Relaxed structures: Ge5Si

In Ge5Si, one Si atom in 4 was replaced by P or In. All runs used one cell of 24 atoms, in which the atoms and the lattice relaxed.

P substituting for Si in Ge5Si (P3m1), 1 in 4, spin-polarized, relaxed in PBEsol (Quantum ESPRESSO):
{"group": "P3m1", "cell": {"a": 8.004, "c": 9.72}, "sites": [["Ge", "1a", 0, 0, 0.6723], ["Ge", "1b", "1/3", "2/3", 0.3283], ["Ge", "1b", "1/3", "2/3", 0.5826], ["Ge", "1c", "2/3", "1/3", 0.2516], ["Ge", "1c", "2/3", "1/3", 0.9974], ["Ge", "3d", 0.0013, 0.5007, 0.6694], ["Ge", "3d", 0.1655, 0.3311, 0.2482], ["Ge", "3d", 0.1684, 0.3368, 0.9948], ["Ge", "3d", 0.3322, 0.1661, 0.3344], ["Ge", "3d", 0.3341, 0.1671, 0.5877], ["P", "1a", 0, 0, 0.9181], ["Si", "3d", 0.5013, 0.0025, 0.9153]]}

In substituting for Si in Ge5Si (P3m1), 1 in 4, relaxed in PBEsol (Quantum ESPRESSO):
{"group": "P3m1", "cell": {"a": 8.016, "c": 9.836}, "sites": [["Ge", "1a", 0, 0, 0.6543], ["Ge", "1b", "1/3", "2/3", 0.3445], ["Ge", "1b", "1/3", "2/3", 0.5918], ["Ge", "1c", "2/3", "1/3", 0.2413], ["Ge", "1c", "2/3", "1/3", 0.993], ["Ge", "3d", 0.1692, 0.3384, 0.2514], ["Ge", "3d", 0.1747, 0.3493, 0.0029], ["Ge", "3d", 0.3358, 0.1679, 0.5798], ["Ge", "3d", 0.3372, 0.1686, 0.3301], ["Ge", "3d", 0.5006, 0.0012, 0.6719], ["In", "1a", 0, 0, 0.9146], ["Si", "3d", 0.0014, 0.5007, 0.9175]]}
